Relaxed structures: RuTe2

In RuTe2, a fraction x of the Te atoms was replaced by Se. Every composition used one cell of 12 atoms with 8 of these sites, and the atoms and the lattice relaxed.

RuTe2 (Pa-3), relaxed in WC (SIESTA):
{"group": "Pa-3", "cell": {"a": 6.454}, "sites": [["Ru", "4a", 0, 0, 0], ["Te", "8c", 0.1283, 0.6283, 0.8717]]}

RuTeSe (P213), relaxed in PBEsol (our DFT code):
{"group": "P2_13", "cell": {"a": 6.153}, "sites": [["Ru", "4a", 0.0078, 0.4922, 0.5078], ["Se", "4a", 0.1228, 0.6228, 0.8772], ["Te", "4a", 0.126, 0.874, 0.374]]}

RuTeSe (P213), relaxed in PBE (VASP):
{"group": "P2_13", "cell": {"a": 6.235}, "sites": [["Ru", "4a", 0.0068, 0.4932, 0.5068], ["Se", "4a", 0.1225, 0.6225, 0.8775], ["Te", "4a", 0.1254, 0.8746, 0.3746]]}

RuTeSe (P213), relaxed in WC (SIESTA):
{"group": "P2_13", "cell": {"a": 6.231}, "sites": [["Ru", "4a", 0.0072, 0.4928, 0.5072], ["Se", "4a", 0.1237, 0.6237, 0.8763], ["Te", "4a", 0.1263, 0.8737, 0.3737]]}
